Computed properties of ScTaN2O (Ima2)

ScTaN2O was derived from LaTaN2O (Ima2) by replacing La by Sc.

The geometry is from PBEsol (VASP, 520 eV cutoff) under symmetry constraints. Single-point runs followed with the hybrid HSE06 (VASP). Values from r2SCAN (VASP) follow a separate relaxation.

Computing times, on virtual CPUs of a shared Intel Xeon server
Method | k-points | One run
PBEsol (VASP) | 7×7×7 | 3 min on 1 CPU
r2SCAN (VASP) | 7×7×7 | 2.3 min on 4 CPUs
HSE06 (VASP) | 4×4×4 | 15 min on 16 CPUs
One run is the wall time to compute the 10-atom cell from scratch, at fixed geometry with those k-points, plus any analysis of its bands, orbitals and charges, which differs between methods.

Property | Method and value
Band gap (eV) | PBEsol gives 0.88, HSE06 gives 1.86, r2SCAN gives 1.31
Formation energy (eV/atom) | PBEsol gives −1.953, r2SCAN gives −2.099
Volume per atom (Å³) | PBEsol gives 11.50, r2SCAN gives 11.66
Bulk modulus (GPa) | PBEsol gives 232
Harmonic-mean electron mass (m_e) | PBEsol gives 0.389, r2SCAN gives 0.406
Harmonic-mean hole mass (m_e) | PBEsol gives 0.38, r2SCAN gives 0.42
Shear modulus (GPa) | PBEsol gives 113
Debye temperature from elasticity (K) | PBEsol gives 560
Highest TO phonon at Γ (cm⁻¹) | PBEsol gives 923

In PBEsol the gap is indirect; the valence edge is mainly N p; the conduction edge is mainly Ta d and Sc d.

At 0 K, PBEsol finds it unstable, with imaginary vibration in a supercell of 20 atoms (down to 81i cm⁻¹). The machine-learned potential MACE-MPA-0 relaxes the crystal into a higher symmetry, or very nearly so.

Orthorhombic, Ima2 (No. 46), with a = 7.705 Å, b = 5.361 Å, c = 5.566 Å
N 8c (0.580, 0.245, 0.235)
O 4b (1/4, 0.350, 0.001)
Sc 4b (1/4, 0.549, 0.483)
Ta 4a (0, 0, 0.495)

Sc has 4 N at 2.19 to 2.20 and 1 O at 2.14 Å; Ta has 4 N at 2.01 to 2.05 and 2 O at 2.09 Å.